Computed properties of NaLaIn2Br6 (R3)

This crystal was modelled from NaLaIn2I6 (R3) by replacing I by Br.

Method
r2SCAN: meta-GGA DFT (our DFT code), gave the structure
G0W0@r2SCAN: many-body GW (VASP), at the r2SCAN geometry
PBEsol: plane-wave DFT (our DFT code), relaxed for itself

Computing times, on virtual CPUs of a shared AMD EPYC server
Method | k-points | One run
r2SCAN (our DFT code) | 4×4×4 | 75 s on 1 CPU
PBEsol (our DFT code) | 4×4×4 | 37 s on 1 CPU
LAK (VASP) | 4×4×4 | not given
HLE17 (VASP) | 4×4×4 | not given
HSE06 (VASP) | 2×2×2 | not given
DD-RSH-CAM (VASP) | 2×2×2 | not given
G0W0@r2SCAN (VASP) | 2×2×2 | not given
evGW@r2SCAN (VASP) | 2×2×2 | not given
G0W0+BSE (VASP) | 4×4×4 | not given
One run is the wall time to compute the 10-atom cell from scratch, at fixed geometry with those k-points, plus any analysis of its bands, orbitals and charges, which differs between methods. One run of DD-RSH-CAM (VASP) leaves out the run for its permittivity. The time of a method with +BSE in its name includes its semilocal bands and screening, but not the run whose gap it borrows.

The G0W0@r2SCAN gap is rough, as its basis and k-mesh aren't fully converged. The formation energy's elemental references include the Br2 molecule.

Structure
The crystal is trigonal, R3 (No. 146, hexagonal axes), with a = 8.036 Å, c = 19.761 Å. Its sites are Na 3a (0, 0, 0.0041); In 3a (0, 0, 0.2865), 3a (0, 0, 0.7904); Br 9b (0.4172, 0.0154, 0.2411), 9b (0.2773, 0.3576, 0.0719); La 3a (0, 0, 0.5001). Na has 6 Br at 2.94 to 3.01 Å; La has 6 Br at 2.93 to 2.96 Å; In has 6 Br at 3.28 to 3.41 Å.

Properties
Band gap (eV): r2SCAN gives 3.44, G0W0@r2SCAN gives 5.60, PBEsol gives 2.88
Formation energy (eV/atom): r2SCAN gives −1.659, PBEsol gives −1.453
Volume per atom (Å³): r2SCAN gives 36.84, PBEsol gives 35.55
Mean static permittivity: PBEsol gives 12.0
Bulk modulus (GPa): PBEsol gives 15
Harmonic-mean hole mass (m_e): PBEsol gives 2.61

In r2SCAN the valence edge is mainly Br p and In s; the conduction edge is mainly La f. evGW@r2SCAN tends to overestimate gaps. The self-consistent evGW@r2SCAN in the program VASP gives a band gap of 6.27 eV.

Stability
At 0 K, r2SCAN finds no imaginary vibration at the zone centre.